Relaxed structures: Ge3SiO8

One point defect at a time was put into Ge3SiO8: O vacancy (site 4 of 4); Ge vacancy (site 2 of 2); Si-on-Ge antisite (site 2 of 2). The perfect cell has 48 atoms. Its lattice was held, and the atoms relaxed.

A neutral O vacancy (site 4 of 4) in Ge3SiO8 (P2/m), 48-atom cell, relaxed in r2SCAN:
47
Lattice="4.3505 5.6415 -0.0137 4.3505 -5.6415 -0.0137 -4.3232 0 -8.7061" pbc="T T T"
Ge 0.029 -2.802 -8.697
Ge 0.029 5.622 -8.697
O 3.537 -1.456 -7.898
O -0.814 -1.364 -7.884
O 3.537 1.41 -7.857
O -0.894 1.41 -7.771
O 1.39 0.007 -7.35
O 1.39 2.814 -7.35
O 1.335 -2.81 -7.327
O -3.016 -0.01 -7.314
Ge 2.176 -4.231 -6.46
Ge -2.121 -1.404 -6.5
Ge 2.229 -1.417 -6.514
Ge 2.219 1.41 -6.48
O 3.082 -2.81 -5.605
O -1.269 -0.011 -5.591
O 3.1 -0.007 -5.628
O 3.1 2.828 -5.628
O 0.834 -1.42 -5.151
O 0.837 1.41 -5.173
O 0.834 4.241 -5.151
O 0.825 -4.231 -5.139
Si 0.038 -0.022 -4.391
Si 4.348 0 -4.368
Si 0.038 2.843 -4.391
Si 4.348 2.821 -4.368
O 3.592 -4.231 -3.605
O 3.555 -1.413 -3.556
O 3.537 1.41 -3.583
O 3.555 4.234 -3.556
O 1.272 -2.846 -3.072
O 1.283 -0.004 -3.117
O 5.622 0.025 -3.086
O 1.283 2.824 -3.117
Ge 2.289 -4.231 -2.365
Ge 2.152 1.41 -2.255
Ge 2.163 -1.405 -2.229
Ge 2.163 4.226 -2.229
O 2.958 -2.852 -1.353
O 3.007 0.018 -1.399
O 7.308 0.032 -1.366
O 3.007 2.803 -1.399
O 0.839 -1.41 -0.882
O 5.19 -1.411 -0.896
O 0.826 1.41 -0.868
Ge 4.389 0.112 -0.048
Ge 4.389 2.709 -0.048

A neutral O vacancy (site 4 of 4) in Ge3SiO8 (P2/m), 48-atom cell, relaxed in PBE:
47
Lattice="4.4187 5.7035 -0.0154 4.4187 -5.7035 -0.0154 -4.3878 0 -8.8478" pbc="T T T"
Ge 0.038 -2.836 -8.839
Ge 0.038 5.688 -8.839
O 3.597 -1.469 -8.034
O -0.822 -1.383 -8.018
O 3.602 1.426 -7.99
O -0.911 1.426 -7.891
O 1.425 0.008 -7.461
O 1.425 2.844 -7.461
O 1.363 -2.838 -7.438
O -3.056 -0.014 -7.422
Ge 2.211 -4.278 -6.559
Ge -2.149 -1.421 -6.599
Ge 2.269 -1.431 -6.614
Ge 2.258 1.426 -6.578
O 3.135 -2.838 -5.695
O -1.283 -0.014 -5.68
O 3.156 -0.006 -5.719
O 3.156 2.858 -5.719
O 0.847 1.426 -5.253
O 0.836 -4.278 -5.216
O 0.843 -1.437 -5.228
O 0.843 4.289 -5.228
Si 0.043 -0.027 -4.467
Si 0.043 2.879 -4.467
Si 4.418 0 -4.441
Si 4.418 2.852 -4.441
O 3.661 -4.278 -3.68
O 3.601 1.426 -3.653
O 3.62 -1.429 -3.623
O 3.62 4.28 -3.623
O 1.301 -0.004 -3.174
O 1.301 2.855 -3.174
O 1.289 -2.88 -3.124
O 5.708 0.028 -3.139
Ge 2.343 -4.278 -2.432
Ge 2.194 -1.422 -2.271
Ge 2.187 1.426 -2.306
Ge 2.194 4.274 -2.271
O 2.988 -2.889 -1.382
O 3.048 0.019 -1.437
O 7.406 0.037 -1.397
O 3.048 2.832 -1.437
O 0.847 -1.422 -0.895
O 5.265 -1.43 -0.91
O 0.835 1.426 -0.881
Ge 4.446 0.104 -0.038
Ge 4.446 2.748 -0.038

A neutral Ge vacancy (site 2 of 2) in Ge3SiO8 (P2/m), 48-atom cell, spin-polarized, relaxed in r2SCAN:
{"group": "C2/m", "cell": {"a": 8.701, "b": 11.283, "c": 9.72, "beta": 116.23}, "sites": [["Ge", "2b", 0, 0.5, 0], ["Ge", "4g", 0, 0.2482, 0], ["Ge", "8j", 0.1163, 0.3741, 0.7395], ["Ge", "8j", 0.123, 0.1212, 0.7456], ["O", "4i", 0.0773, 0, 0.8402], ["O", "4i", 0.0776, 0.5, 0.843], ["O", "4i", 0.1713, 0.5, 0.6418], ["O", "4i", 0.1768, 0, 0.6398], ["O", "8j", 0.0732, 0.2471, 0.8443], ["O", "8j", 0.1115, 0.3737, 0.409], ["O", "8j", 0.1127, 0.1261, 0.408], ["O", "8j", 0.1451, 0.375, 0.0988], ["O", "8j", 0.1521, 0.1278, 0.109], ["O", "8j", 0.1741, 0.2487, 0.6453], ["Si", "4f", 0.25, 0.25, 0.5], ["Si", "4i", 0.2476, 0, 0.497]]}

A neutral Si-on-Ge antisite (site 2 of 2) in Ge3SiO8 (P2/m), 48-atom cell, relaxed in r2SCAN:
{"group": "C2/m", "cell": {"a": 8.701, "b": 11.283, "c": 9.72, "beta": 116.23}, "sites": [["Ge", "2b", 0, 0.5, 0], ["Ge", "4g", 0, 0.2476, 0], ["Ge", "8j", 0.1216, 0.1245, 0.7453], ["Ge", "8j", 0.124, 0.3755, 0.7441], ["O", "4i", 0.0735, 0, 0.8477], ["O", "4i", 0.0736, 0.5, 0.8417], ["O", "4i", 0.1744, 0.5, 0.6434], ["O", "4i", 0.1748, 0, 0.6466], ["O", "8j", 0.0768, 0.2504, 0.8441], ["O", "8j", 0.1111, 0.1248, 0.4088], ["O", "8j", 0.1115, 0.3748, 0.4081], ["O", "8j", 0.1423, 0.1185, 0.0957], ["O", "8j", 0.1469, 0.3742, 0.098], ["O", "8j", 0.1765, 0.2502, 0.6464], ["Si", "2a", 0, 0, 0], ["Si", "4f", 0.25, 0.25, 0.5], ["Si", "4i", 0.2496, 0.5, 0.4989]]}

A neutral Si-on-Ge antisite (site 2 of 2) in Ge3SiO8 (P2/m), 48-atom cell, relaxed in PBE:
{"group": "C2/m", "cell": {"a": 8.837, "b": 11.407, "c": 9.876, "beta": 116.18}, "sites": [["Ge", "2b", 0, 0.5, 0], ["Ge", "4g", 0, 0.2474, 0], ["Ge", "8j", 0.1213, 0.1245, 0.7448], ["Ge", "8j", 0.1237, 0.3756, 0.7433], ["O", "4i", 0.0736, 0.5, 0.8404], ["O", "4i", 0.0737, 0, 0.8468], ["O", "4i", 0.1744, 0.5, 0.6431], ["O", "4i", 0.1749, 0, 0.6466], ["O", "8j", 0.0771, 0.2505, 0.8432], ["O", "8j", 0.1123, 0.1248, 0.4098], ["O", "8j", 0.1128, 0.3748, 0.4091], ["O", "8j", 0.1412, 0.1179, 0.095], ["O", "8j", 0.1461, 0.3741, 0.0974], ["O", "8j", 0.1767, 0.2502, 0.6464], ["Si", "2a", 0, 0, 0], ["Si", "4f", 0.25, 0.25, 0.5], ["Si", "4i", 0.2497, 0.5, 0.4989]]}
